Relaxed structures: Fe4Co2SnSi

The amount of Ge in Fe4Co2SnSi was varied, by putting it in place of one Sn atom in cells of 64 and 32 atoms. In each cell the atoms and the lattice relaxed.

Ge substituting for Sn in Fe4Co2SnSi (P-4m2), 12.5% Ge, spin-polarized, relaxed in r2SCAN:
{"group": "I-42m", "cell": {"a": 11.459, "c": 11.692}, "sites": [["Co", "8i", 0.122, 0.122, 0.3697], ["Co", "8i", 0.1248, 0.1248, 0.8633], ["Co", "16j", 0.125, 0.3747, 0.1356], ["Fe", "4d", 0, 0.5, 0.25], ["Fe", "4e", 0, 0, 0.2516], ["Fe", "8f", 0, 0.2497, 0], ["Fe", "8g", 0, 0.2488, 0.5], ["Fe", "8i", 0.1218, 0.1218, 0.6293], ["Fe", "8i", 0.1248, 0.1248, 0.1358], ["Fe", "8i", 0.2499, 0.2499, 0.7499], ["Fe", "16j", 0.125, 0.3747, 0.8655], ["Ge", "2b", 0, 0, 0.5], ["Si", "16j", 0.0002, 0.2491, 0.7485], ["Sn", "2a", 0, 0, 0], ["Sn", "4c", 0, 0.5, 0], ["Sn", "8i", 0.2497, 0.2497, 0.0002]]}

Ge substituting for Sn in Fe4Co2SnSi (P-4m2), 12.5% Ge, spin-polarized, relaxed in PBEsol:
{"group": "I-42m", "cell": {"a": 11.286, "c": 11.624}, "sites": [["Co", "8i", 0.1225, 0.1225, 0.3714], ["Co", "8i", 0.1243, 0.1243, 0.8623], ["Co", "16j", 0.1246, 0.3743, 0.135], ["Fe", "4d", 0, 0.5, 0.25], ["Fe", "4e", 0, 0, 0.2531], ["Fe", "8f", 0, 0.2493, 0], ["Fe", "8g", 0, 0.2491, 0.5], ["Fe", "8i", 0.1222, 0.1222, 0.6286], ["Fe", "8i", 0.1244, 0.1244, 0.1377], ["Fe", "8i", 0.25, 0.25, 0.7499], ["Fe", "16j", 0.1245, 0.3742, 0.8648], ["Ge", "2b", 0, 0, 0.5], ["Si", "16j", 0.0001, 0.2492, 0.7474], ["Sn", "2a", 0, 0, 0], ["Sn", "4c", 0, 0.5, 0], ["Sn", "8i", 0.2486, 0.2486, 0]]}

Ge substituting for Sn in Fe4Co2SnSi (P-4m2), 25% Ge, spin-polarized, relaxed in r2SCAN:
{"group": "I-4m2", "cell": {"a": 8.092, "c": 11.598}, "sites": [["Co", "8i", 0, 0.243, 0.1303], ["Co", "8i", 0, 0.2511, 0.6364], ["Fe", "2c", 0, 0.5, 0.25], ["Fe", "2d", 0, 0.5, 0.75], ["Fe", "4e", 0, 0, 0.2496], ["Fe", "8g", 0.2488, 0.2488, 0], ["Fe", "8i", 0, 0.2434, 0.8702], ["Fe", "8i", 0, 0.2507, 0.3647], ["Ge", "2a", 0, 0, 0], ["Si", "8h", 0.25, 0.25, 0.25], ["Sn", "2b", 0, 0, 0.5], ["Sn", "4f", 0, 0.5, 0.0001]]}

Ge substituting for Sn in Fe4Co2SnSi (P-4m2), 25% Ge, spin-polarized, relaxed in PBEsol:
{"group": "I-4m2", "cell": {"a": 7.974, "c": 11.551}, "sites": [["Co", "8i", 0, 0.2435, 0.1298], ["Co", "8i", 0, 0.2507, 0.6361], ["Fe", "2c", 0, 0.5, 0.25], ["Fe", "2d", 0, 0.5, 0.75], ["Fe", "4e", 0, 0, 0.2489], ["Fe", "8g", 0.2485, 0.2485, 0], ["Fe", "8i", 0, 0.2433, 0.87], ["Fe", "8i", 0, 0.2504, 0.3638], ["Ge", "2a", 0, 0, 0], ["Si", "8h", 0.25, 0.25, 0.75], ["Sn", "2b", 0, 0, 0.5], ["Sn", "4f", 0, 0.5, 0]]}
